Relaxed structures: HfWO5

In HfWO5, one W atom in 4 was replaced by Nb or Ta. All runs used one cell of 28 atoms, in which the atoms and the lattice relaxed.

HfWO5 (Cc), relaxed in r2SCAN (VASP):
{"group": "Cc", "cell": {"a": 13.022, "b": 4.874, "c": 5.622, "beta": 105.78}, "sites": [["Hf", "4a", 0.1342, 0.257, 0.7641], ["O", "4a", 0.1104, 0.4167, 0.4418], ["O", "4a", 0.2181, 0.0841, 0.1268], ["O", "4a", 0.3024, 0.4386, 0.8799], ["O", "4a", 0.3932, 0.0539, 0.528], ["O", "4a", 0.4867, 0.3873, 0.2525], ["W", "4a", 0.3549, 0.2551, 0.2569]]}

HfWO5 (Cc), relaxed in PBEsol (Quantum ESPRESSO):
{"group": "Cc", "cell": {"a": 13.058, "b": 4.864, "c": 5.6, "beta": 105.87}, "sites": [["Hf", "4a", 0.3656, 0.2444, 0.7359], ["O", "4a", 0.0133, 0.1125, 0.2456], ["O", "4a", 0.1073, 0.4477, 0.9713], ["O", "4a", 0.1975, 0.0623, 0.6183], ["O", "4a", 0.2817, 0.4155, 0.3722], ["O", "4a", 0.3895, 0.0879, 0.0627], ["W", "4a", 0.1451, 0.2442, 0.2441]]}

Nb substituting for W in HfWO5 (Cc), 1 in 4, spin-polarized, relaxed in r2SCAN (VASP):
28
Lattice="6.4939 -2.4551 -0.0752 -1.4557 4.8816 5.3951 -1.4532 -4.9322 5.4414" pbc="T T T"
Hf 4.343 -1.122 1.217
O -0.319 0.495 1.263
O 3.138 -2.866 1.98
O 0.72 -2.216 2.548
O 4.257 -0.401 3.029
O 1.659 0.264 3.372
Hf 3.687 -3.686 3.939
Hf 3.634 1.247 3.858
W 0.786 -1.241 4.026
O -0.912 -0.538 4.045
O 2.447 -2.044 4.683
O 2.416 2.829 4.69
O -0.001 -2.688 5.243
O -0.028 2.146 5.235
O 3.591 0.259 5.638
O 3.537 -4.481 5.685
O 0.938 -5.281 6.019
O 0.986 -0.319 6.053
Nb -0.045 -3.751 6.711
Hf 2.916 -1.409 6.692
W 0.092 1.174 6.698
O -1.631 0.505 6.756
O 1.729 -2.915 7.437
O -0.752 -2.234 8.028
O 2.832 -0.373 8.298
O 0.229 0.252 8.749
O -2.389 -0.573 9.449
W -0.658 -1.202 9.469

Nb substituting for W in HfWO5 (Cc), 1 in 4, spin-polarized, relaxed in PBEsol (Quantum ESPRESSO):
28
Lattice="6.5114 -2.4657 -0.0878 -1.4692 4.9048 5.4006 -1.4477 -4.8995 5.4014" pbc="T T T"
Hf 4.369 -1.184 1.201
O -0.282 0.51 1.272
O 3.14 -2.857 1.953
O 0.717 -2.216 2.524
O 4.262 -0.403 2.99
O 1.671 0.266 3.362
Hf 3.678 -3.627 3.905
Hf 3.636 1.225 3.914
W 0.769 -1.236 4.002
O -0.921 -0.505 3.997
O 2.441 -2.031 4.656
O 2.416 2.852 4.67
O 0.007 -2.647 5.216
O -0.026 2.18 5.231
O 3.564 -4.478 5.64
O 3.551 0.316 5.66
O 0.971 -5.245 5.965
O 0.959 -0.298 6.023
Hf 2.934 -1.325 6.634
Nb 0.014 -3.722 6.693
O -1.646 0.524 6.727
W 0.075 1.182 6.689
O 1.736 -2.87 7.402
O -0.741 -2.198 7.991
O 2.826 -0.332 8.307
O 0.23 0.304 8.703
W -0.662 -1.163 9.432
O -2.389 -0.534 9.413

Ta substituting for W in HfWO5 (Cc), 1 in 4, spin-polarized, relaxed in r2SCAN (VASP):
28
Lattice="6.5044 -2.4569 -0.0657 -1.4509 4.883 5.3847 -1.4423 -4.9218 5.4222" pbc="T T T"
Hf 4.356 -1.125 1.212
O -0.329 0.49 1.246
O 3.144 -2.857 1.973
O 0.723 -2.222 2.547
O 4.27 -0.398 3.024
O 1.662 0.262 3.347
Hf 3.704 -3.668 3.924
Hf 3.643 1.24 3.869
W 0.78 -1.261 4.034
O -0.904 -0.524 4.028
O 2.472 -2.028 4.67
O 2.421 2.831 4.681
O 0.023 -2.67 5.239
O -0.024 2.151 5.222
O 3.612 0.255 5.64
O 3.55 -4.465 5.668
O 0.944 -5.268 6
O 1.004 -0.31 6.038
Ta -0.029 -3.744 6.743
Hf 2.947 -1.412 6.677
O -1.615 0.5 6.742
W 0.105 1.176 6.683
O 1.747 -2.91 7.424
O -0.733 -2.227 8.008
O 2.853 -0.359 8.275
O 0.248 0.262 8.73
O -2.378 -0.563 9.411
W -0.647 -1.183 9.454

Ta substituting for W in HfWO5 (Cc), 1 in 4, spin-polarized, relaxed in PBEsol (Quantum ESPRESSO):
28
Lattice="6.5223 -2.4657 -0.0763 -1.4619 4.9051 5.3893 -1.4376 -4.8919 5.3837" pbc="T T T"
Hf 4.379 -1.184 1.195
O -0.295 0.504 1.249
O 3.146 -2.85 1.947
O 0.722 -2.221 2.525
O 4.274 -0.405 2.987
O 1.674 0.265 3.336
Hf 3.7 -3.608 3.892
Hf 3.649 1.219 3.918
W 0.766 -1.26 4.014
O -0.909 -0.492 3.984
O 2.47 -2.013 4.644
O 2.423 2.852 4.659
O 0.031 -2.636 5.214
O -0.02 2.183 5.218
O 3.576 -4.462 5.624
O 3.572 0.322 5.664
O 0.976 -5.236 5.947
O 0.979 -0.29 6.013
Hf 2.961 -1.323 6.625
Ta 0.026 -3.724 6.732
O -1.631 0.523 6.712
W 0.088 1.185 6.676
O 1.761 -2.868 7.386
O -0.72 -2.194 7.97
O 2.849 -0.324 8.296
O 0.249 0.312 8.686
W -0.646 -1.148 9.416
O -2.375 -0.53 9.375
